Relaxed structures: LaRu2Sb2

The outermost plane of Sb on both faces of a (101) film of LaRu2Sb2 was replaced by P, As or Bi. The film has 10 atoms in its cell. They relaxed, at the in-plane lattice that an earlier step gave it.

A (101) film of LaRu2Sb2, about 8 Å thick (on the ordered crystal's own axes), relaxed in PBEsol:
10
Lattice="4.404 0 0 -2.202 5.9506 0 0 0 20.1064" pbc="T T F"
Sb 0 5.701 6.321
Ru 2.202 4.624 7.055
La 0 1.393 8.03
Ru 0 5.11 8.945
Sb 2.202 3.834 9.445
Sb 2.202 1.055 10.662
Ru 2.202 5.73 11.162
La 0 3.497 12.076
Ru 2.202 0.266 13.052
Sb 2.202 5.139 13.785

A (101) film of LaRu2Sb2, about 8 Å thick (on the ordered crystal's own axes), with P for the outermost Sb, relaxed in PBEsol:
10
Lattice="4.404 0 0 -2.202 5.9506 0 0 0 20.4642" pbc="T T F"
P 2.202 0.011 7.01
Ru 2.202 5.173 7.217
La 0 1.634 8.272
Ru 0 5.202 9.145
Sb 2.202 3.86 9.443
Sb 2.202 1.03 11.021
Ru 2.202 5.638 11.32
La 0 3.255 12.192
Ru 0 5.667 13.247
P 2.202 4.878 13.454

A (101) film of LaRu2Sb2, about 8 Å thick (on the ordered crystal's own axes), with As for the outermost Sb, spin-polarized, relaxed in PBEsol:
10
Lattice="4.404 0 0 -2.202 5.9506 0 0 0 20.4642" pbc="T T F"
As 2.202 0.024 6.834
Ru 2.202 5.038 7.196
La 0 1.556 8.303
Ru 0 5.188 9.14
Sb 2.202 3.866 9.469
Sb 2.202 1.024 10.996
Ru 2.202 5.652 11.324
La 0 3.333 12.161
Ru 0 5.802 13.268
As 2.202 4.865 13.63

A (101) film of LaRu2Sb2, about 8 Å thick (on the ordered crystal's own axes), with Bi for the outermost Sb, relaxed in PBEsol:
10
Lattice="4.404 0 0 -2.202 5.9506 0 0 0 20.4642" pbc="T T F"
Bi 2.202 0.124 6.17
Ru 2.202 4.952 7.329
La 0 1.591 8.266
Ru 0 5.198 8.798
Sb 2.202 3.954 9.667
Sb 2.202 0.935 10.797
Ru 2.202 5.642 11.666
La 0 3.298 12.199
Ru 0 5.888 13.135
Bi 2.202 4.765 14.294
